Crystal record: Hf3Cu2Al7 (R-3m)

The starting structure is a calculated one from the Alexandria database (agm002196582).

Method
We optimised the atoms and lattice with plane-wave r2SCAN in our DFT code, keeping the symmetry. We then ran the hybrid HSE06 (our DFT code) on the result. For comparison we relaxed it with PBEsol (our DFT code).

Computing times, on virtual CPUs of a shared AMD EPYC server
Method | k-points | One run
r2SCAN (our DFT code) | 7×7×4 | 1.9 min on 1 CPU
r2SCAN (VASP) | 7×7×4 | not given
PBEsol (our DFT code) | 7×7×4 | 73 s on 1 CPU
r2SCAN+SOC (our DFT code) | 7×7×4 | 71 s on 4 CPUs
HSE06 (our DFT code) | 7×7×4 | 57 s on 8 CPUs
HSEsol (our DFT code) | 7×7×4 | 57 s on 8 CPUs
One run is the wall time to compute the 12-atom cell from scratch, at fixed geometry with those k-points, plus any analysis of its bands, orbitals and charges, which differs between methods.

HSE06 tends to make a metal's bands too wide and its moments too large, so a GGA is often nearer to measurement. The density of states is a broadened average over interpolated bands, and can be 20% or more from the value at the Fermi level itself.

Properties
Property | Method and value
Formation energy (eV/atom) | r2SCAN gives −0.404, PBEsol gives −0.354
Volume per atom (Å³) | r2SCAN gives 16.05, PBEsol gives 15.92
Bulk modulus (GPa) | PBEsol gives 126
Density of states within 0.4 eV of E_F (states/eV per atom) | r2SCAN gives 0.33, HSE06 gives 0.28, PBEsol gives 0.36
Shear modulus (GPa) | PBEsol gives 87
Debye temperature from elasticity (K) | PBEsol gives 449

It has no band gap in r2SCAN. It has none in HSE06 or HSEsol either.

Stability
At 0 K, PBEsol finds no imaginary vibration at the zone centre.

Structure
The crystal is trigonal (R-3m). Its primitive cell in fractional coordinates:
a, b, c = 5.241, 5.241, 8.643 Å; α, β, γ = 107.65°, 107.65°, 60°
Al 0.5 0.5 0.5
Al 0.4168 0.4168 0.7591
Al 0.5832 0.5832 0.2409
Al 0.9254 0.4168 0.7591
Al 0.0746 0.5832 0.2409
Al 0.4168 0.9254 0.7591
Al 0.5832 0.0746 0.2409
Cu 0.3344 0.3344 0.0031
Cu 0.6656 0.6656 0.9969
Hf 0 0 0
Hf 0.1431 0.1431 0.4294
Hf 0.8569 0.8569 0.5706